Relaxed structures: W2MoReS8

Biaxial strain was applied to W2MoReS8 in the (0001) plane. Positive strain is tensile. The atoms and the rest of the lattice relaxed, so that the only stress is the imposed one.

W2MoReS8 (P-6m2), -2% biaxial strain in the (0001) plane, relaxed in PBE+D3(BJ) (GPAW):
{"group": "P-6m2", "cell": {"a": 3.086, "c": 24.353}, "sites": [["Mo", "1f", "2/3", "1/3", 0.5], ["Re", "1e", "2/3", "1/3", 0], ["S", "2h", "1/3", "2/3", 0.0663], ["S", "2h", "1/3", "2/3", 0.4348], ["S", "2i", "2/3", "1/3", 0.1842], ["S", "2i", "2/3", "1/3", 0.3158], ["W", "2h", "1/3", "2/3", 0.25]]}

W2MoReS8 (P-6m2), -1% biaxial strain in the (0001) plane, relaxed in PBE+D3(BJ) (GPAW):
{"group": "P-6m2", "cell": {"a": 3.117, "c": 24.204}, "sites": [["Mo", "1f", "2/3", "1/3", 0.5], ["Re", "1e", "2/3", "1/3", 0], ["S", "2h", "1/3", "2/3", 0.0657], ["S", "2h", "1/3", "2/3", 0.4348], ["S", "2i", "2/3", "1/3", 0.1837], ["S", "2i", "2/3", "1/3", 0.3151], ["W", "2h", "1/3", "2/3", 0.2494]]}

W2MoReS8 (P-6m2), +1% biaxial strain in the (0001) plane, relaxed in PBE+D3(BJ) (GPAW):
{"group": "P-6m2", "cell": {"a": 3.18, "c": 23.954}, "sites": [["Mo", "1f", "2/3", "1/3", 0.5], ["Re", "1e", "2/3", "1/3", 0], ["S", "2h", "1/3", "2/3", 0.0639], ["S", "2h", "1/3", "2/3", 0.4351], ["S", "2i", "2/3", "1/3", 0.183], ["S", "2i", "2/3", "1/3", 0.3139], ["W", "2h", "1/3", "2/3", 0.2485]]}

W2MoReS8 (P-6m2), +2% biaxial strain in the (0001) plane, relaxed in PBE+D3(BJ) (GPAW):
{"group": "P-6m2", "cell": {"a": 3.212, "c": 23.86}, "sites": [["Mo", "1f", "2/3", "1/3", 0.5], ["Re", "1e", "2/3", "1/3", 0], ["S", "2h", "1/3", "2/3", 0.063], ["S", "2h", "1/3", "2/3", 0.4352], ["S", "2i", "2/3", "1/3", 0.1831], ["S", "2i", "2/3", "1/3", 0.3135], ["W", "2h", "1/3", "2/3", 0.2483]]}

W2MoReS8 (P-6m2), +2% biaxial strain in the (0001) plane, other dimensions held, relaxed in PBE+D3(BJ) (GPAW):
{"group": "P-6m2", "cell": {"a": 3.212, "c": 24.066}, "sites": [["Mo", "1f", "2/3", "1/3", 0.5], ["Re", "1e", "2/3", "1/3", 0], ["S", "2h", "1/3", "2/3", 0.0625], ["S", "2h", "1/3", "2/3", 0.4357], ["S", "2i", "2/3", "1/3", 0.1835], ["S", "2i", "2/3", "1/3", 0.3129], ["W", "2h", "1/3", "2/3", 0.2482]]}
